Relaxed structures: Mg5Sb

Films of Mg5Sb with (100) faces were cut to different thicknesses. Each has the bulk's composition, and bare surfaces. The in-plane lattice was held at the bulk's, and all atoms relaxed.

Mg5Sb (Cmmm), relaxed in r2SCAN+D3(BJ):
{"group": "Cmmm", "cell": {"a": 4.345, "b": 13.898, "c": 4.366}, "sites": [["Mg", "2a", 0, 0, 0], ["Mg", "4i", 0, 0.3303, 0], ["Mg", "4j", 0, 0.1672, 0.5], ["Sb", "2c", 0, 0.5, 0.5]]}

The (100) surface of Mg5Sb (Cmmm), 4.4 Å film, relaxed in r2SCAN:
12
Lattice="14.0233 0 0 0 4.4068 0 0 0 15.2164" pbc="T T F"
Mg 7.012 0 6.141
Mg 4.619 2.203 6.394
Mg 9.405 2.203 6.394
Mg 2.178 0 6.666
Mg 11.845 0 6.666
Sb 0 2.203 6.828
Sb 7.012 2.203 8.389
Mg 4.833 0 8.55
Mg 9.19 0 8.55
Mg 2.393 2.203 8.823
Mg 11.63 2.203 8.823
Mg 0 0 9.075

The (100) surface of Mg5Sb (Cmmm), 4.4 Å film, relaxed in PBEsol:
12
Lattice="13.9282 0 0 0 4.4177 0 0 0 15.2164" pbc="T T F"
Mg 6.964 0 6.164
Mg 4.588 2.209 6.415
Mg 9.34 2.209 6.415
Mg 2.159 0 6.613
Mg 11.769 0 6.613
Sb 0 2.209 6.788
Sb 6.964 2.209 8.429
Mg 4.805 0 8.604
Mg 9.123 0 8.604
Mg 2.376 2.209 8.802
Mg 11.552 2.209 8.802
Mg 0 0 9.053

The (100) surface of Mg5Sb (Cmmm), 4.4 Å film, relaxed in r2SCAN+D3(BJ):
12
Lattice="13.8993 0 0 0 4.3662 0 0 0 15.2164" pbc="T T F"
Mg 6.95 0 6.125
Mg 4.572 2.183 6.382
Mg 9.327 2.183 6.382
Mg 2.158 0 6.664
Mg 11.741 0 6.664
Sb 0 2.183 6.832
Sb 6.95 2.183 8.384
Mg 4.791 0 8.552
Mg 9.108 0 8.552
Mg 2.378 2.183 8.834
Mg 11.522 2.183 8.834
Mg 0 0 9.091

The (100) surface of Mg5Sb (Cmmm), 6.6 Å film, relaxed in r2SCAN:
18
Lattice="14.0233 0 0 0 4.4068 0 0 0 17.4328" pbc="T T F"
Mg 2.158 0 6.455
Mg 7.012 0 6.52
Mg 11.866 0 6.455
Sb 0 2.203 6.488
Mg 4.63 2.203 6.521
Mg 9.393 2.203 6.521
Mg 0 0 8.716
Mg 4.476 0 8.716
Mg 9.548 0 8.716
Mg 2.212 2.203 8.716
Sb 7.012 2.203 8.716
Mg 11.812 2.203 8.716
Mg 7.012 0 10.913
Sb 0 2.203 10.945
Mg 4.63 2.203 10.912
Mg 9.393 2.203 10.912
Mg 2.158 0 10.978
Mg 11.866 0 10.978

The (100) surface of Mg5Sb (Cmmm), 6.6 Å film, relaxed in PBEsol:
18
Lattice="13.9282 0 0 0 4.4177 0 0 0 17.4328" pbc="T T F"
Mg 2.138 0 6.425
Mg 11.79 0 6.425
Mg 6.964 0 6.541
Sb 0 2.209 6.488
Mg 4.582 2.209 6.523
Mg 9.347 2.209 6.523
Mg 0 0 8.716
Mg 4.441 0 8.716
Mg 9.487 0 8.716
Mg 2.182 2.209 8.716
Sb 6.964 2.209 8.716
Mg 11.746 2.209 8.716
Mg 6.964 0 10.892
Sb 0 2.209 10.945
Mg 4.582 2.209 10.91
Mg 9.347 2.209 10.91
Mg 2.138 0 11.007
Mg 11.79 0 11.007

The (100) surface of Mg5Sb (Cmmm), 6.6 Å film, relaxed in r2SCAN+D3(BJ):
18
Lattice="13.8993 0 0 0 4.3662 0 0 0 17.4328" pbc="T T F"
Mg 2.15 0 6.456
Mg 6.95 0 6.487
Mg 11.749 0 6.456
Sb 0 2.183 6.494
Mg 4.595 2.183 6.505
Mg 9.304 2.183 6.505
Mg 0 0 8.716
Mg 4.467 0 8.716
Mg 9.432 0 8.716
Mg 2.21 2.183 8.716
Sb 6.95 2.183 8.716
Mg 11.689 2.183 8.716
Mg 6.95 0 10.946
Sb 0 2.183 10.939
Mg 4.595 2.183 10.928
Mg 9.304 2.183 10.928
Mg 2.15 0 10.977
Mg 11.749 0 10.977

The (100) surface of Mg5Sb (Cmmm), 8.9 Å film, relaxed in r2SCAN:
24
Lattice="14.0233 0 0 0 4.4068 0 0 0 19.6493" pbc="T T F"
Mg 7.012 0 6.276
Mg 4.625 2.203 6.401
Mg 9.398 2.203 6.401
Mg 2.191 0 6.542
Mg 11.833 0 6.542
Sb 0 2.203 6.68
Sb 7.012 2.203 8.549
Mg 4.611 0 8.632
Mg 9.412 0 8.632
Mg 2.304 2.203 8.751
Mg 11.719 2.203 8.751
Mg 0 0 8.867
Mg 7.012 0 10.782
Mg 4.707 2.203 10.898
Mg 9.316 2.203 10.898
Mg 2.4 0 11.017
Mg 11.623 0 11.017
Sb 0 2.203 11.101
Sb 7.012 2.203 12.97
Mg 4.821 0 13.107
Mg 9.202 0 13.107
Mg 2.387 2.203 13.249
Mg 11.637 2.203 13.249
Mg 0 0 13.374

The (100) surface of Mg5Sb (Cmmm), 8.9 Å film, relaxed in PBEsol:
24
Lattice="13.9282 0 0 0 4.4177 0 0 0 19.6493" pbc="T T F"
Mg 6.964 0 6.294
Mg 4.581 2.209 6.403
Mg 9.347 2.209 6.403
Mg 2.176 0 6.518
Mg 11.752 0 6.518
Sb 0 2.209 6.674
Mg 4.582 0 8.639
Mg 9.347 0 8.639
Sb 6.964 2.209 8.565
Mg 2.284 2.209 8.752
Mg 11.644 2.209 8.752
Mg 0 0 8.861
Mg 6.964 0 10.789
Mg 4.68 2.209 10.897
Mg 9.248 2.209 10.897
Mg 2.383 0 11.01
Mg 11.546 0 11.01
Sb 0 2.209 11.084
Sb 6.964 2.209 12.976
Mg 4.788 0 13.131
Mg 9.141 0 13.131
Mg 2.383 2.209 13.246
Mg 11.545 2.209 13.246
Mg 0 0 13.355

The (100) surface of Mg5Sb (Cmmm), 8.9 Å film, relaxed in r2SCAN+D3(BJ):
24
Lattice="13.8993 0 0 0 4.3662 0 0 0 19.6493" pbc="T T F"
Mg 6.95 0 6.275
Mg 4.588 2.183 6.405
Mg 9.312 2.183 6.405
Mg 2.177 0 6.545
Mg 11.722 0 6.545
Sb 0 2.183 6.684
Mg 4.576 0 8.637
Mg 9.323 0 8.637
Sb 6.95 2.183 8.56
Mg 2.288 2.183 8.754
Mg 11.611 2.183 8.754
Mg 0 0 8.865
Mg 6.95 0 10.784
Mg 4.661 2.183 10.895
Mg 9.238 2.183 10.895
Mg 2.374 0 11.012
Mg 11.526 0 11.012
Sb 0 2.183 11.089
Sb 6.95 2.183 12.965
Mg 4.772 0 13.105
Mg 9.127 0 13.105
Mg 2.362 2.183 13.245
Mg 11.537 2.183 13.245
Mg 0 0 13.375

The (100) surface of Mg5Sb (Cmmm), 11.1 Å film, relaxed in r2SCAN:
30
Lattice="14.0233 0 0 0 4.4068 0 0 0 21.8657" pbc="T T F"
Mg 7.012 0 6.307
Mg 4.701 2.203 6.426
Mg 9.323 2.203 6.426
Mg 2.21 0 6.502
Mg 11.813 0 6.502
Sb 0 2.203 6.619
Mg 4.642 0 8.648
Mg 9.381 0 8.648
Mg 2.326 2.203 8.686
Sb 7.012 2.203 8.697
Mg 11.697 2.203 8.686
Mg 0 0 8.753
Mg 2.391 0 10.933
Mg 7.012 0 10.933
Mg 11.633 0 10.933
Sb 0 2.203 10.933
Mg 4.693 2.203 10.933
Mg 9.33 2.203 10.933
Mg 0 0 13.113
Mg 4.642 0 13.217
Mg 9.381 0 13.217
Mg 2.326 2.203 13.179
Sb 7.012 2.203 13.168
Mg 11.697 2.203 13.179
Sb 0 2.203 15.246
Mg 2.21 0 15.363
Mg 11.813 0 15.363
Mg 4.701 2.203 15.44
Mg 9.323 2.203 15.44
Mg 7.012 0 15.558

The (100) surface of Mg5Sb (Cmmm), 11.1 Å film, relaxed in PBEsol:
30
Lattice="13.9282 0 0 0 4.4177 0 0 0 21.8657" pbc="T T F"
Mg 6.964 0 6.328
Mg 4.652 2.209 6.424
Mg 9.276 2.209 6.424
Mg 2.19 0 6.483
Mg 11.738 0 6.483
Sb 0 2.209 6.63
Mg 4.617 0 8.653
Mg 9.311 0 8.653
Mg 2.305 2.209 8.695
Sb 6.964 2.209 8.704
Mg 11.623 2.209 8.695
Mg 0 0 8.762
Mg 2.362 0 10.933
Mg 6.964 0 10.933
Mg 11.566 0 10.933
Sb 0 2.209 10.933
Mg 4.663 2.209 10.933
Mg 9.265 2.209 10.933
Mg 0 0 13.104
Mg 4.617 0 13.213
Mg 9.311 0 13.213
Mg 2.305 2.209 13.171
Sb 6.964 2.209 13.162
Mg 11.623 2.209 13.171
Sb 0 2.209 15.235
Mg 2.19 0 15.383
Mg 11.738 0 15.383
Mg 4.652 2.209 15.442
Mg 9.276 2.209 15.442
Mg 6.964 0 15.538

The (100) surface of Mg5Sb (Cmmm), 11.1 Å film, relaxed in r2SCAN+D3(BJ):
30
Lattice="13.8993 0 0 0 4.3662 0 0 0 21.8657" pbc="T T F"
Mg 6.95 0 6.312
Mg 4.656 2.183 6.434
Mg 9.243 2.183 6.434
Mg 2.197 0 6.515
Mg 11.702 0 6.515
Sb 0 2.183 6.635
Mg 4.606 0 8.66
Mg 9.293 0 8.66
Mg 2.311 2.183 8.7
Sb 6.95 2.183 8.71
Mg 11.588 2.183 8.7
Mg 0 0 8.764
Mg 2.372 0 10.933
Mg 6.95 0 10.933
Mg 11.527 0 10.933
Sb 0 2.183 10.933
Mg 4.65 2.183 10.933
Mg 9.249 2.183 10.933
Mg 0 0 13.102
Mg 4.606 0 13.206
Mg 9.293 0 13.206
Mg 2.311 2.183 13.165
Sb 6.95 2.183 13.155
Mg 11.588 2.183 13.165
Sb 0 2.183 15.231
Mg 2.197 0 15.351
Mg 11.702 0 15.351
Mg 4.656 2.183 15.431
Mg 9.243 2.183 15.431
Mg 6.95 0 15.553
